Crystal record: In4PNSb2 (Pmm2)

This crystal was derived from In4PAsSb2 (Pmm2; itself made from InSb by substitution) by replacing As by N.

PBEsol: plane-wave DFT (VASP), gave the structure
PET-OMat-S: machine-learned potential, relaxed for itself

Computing times, on virtual CPUs of a shared server
Method | k-points | One run
PBEsol (VASP) | 8×8×3 | 4.2 min on 1 CPU
PET-OMat-S | n/a | under 1 s on 1 CPU
One run is the wall time to compute the 8-atom cell from scratch, at fixed geometry with those k-points, plus any analysis of its bands, orbitals and charges, which differs between methods.

The density of states is a broadened average over interpolated bands, and can be 20% or more from the value at the Fermi level itself. The formation energy's elemental references include orthorhombic P.

Formation energy (eV/atom): PBEsol gives 0.096, PET-OMat-S gives 0.078
Volume per atom (Å³): PBEsol gives 26.48, PET-OMat-S gives 27.77
Bulk modulus (GPa): PET-OMat-S gives 52
Density of states at E_F (states/eV per atom): PBEsol gives 0.18

It has no band gap in PBEsol, and the states at the Fermi level are mainly Sb p and In p.

At 0 K, PET-OMat-S finds a vibration that is very soft or unstable. In PBEsol it is unstable against its elements.

data_In4PNSb2
_symmetry_space_group_name_H-M 'Pmm2'
_symmetry_Int_Tables_number 25
_cell_length_a 4.169
_cell_length_b 4.282
_cell_length_c 11.864
_cell_angle_alpha 90
_cell_angle_beta 90
_cell_angle_gamma 90
loop_
_atom_site_label
_atom_site_fract_x
_atom_site_fract_y
_atom_site_fract_z
P1 0 0.5 0.5875
N1 0.5 0 0.3908
In1 0 0 0.0121
In2 0.5 0.5 0.7104
In3 0 0 0.4691
In4 0.5 0.5 0.3145
Sb1 0 0.5 0.1571
Sb2 0.5 0 0.8586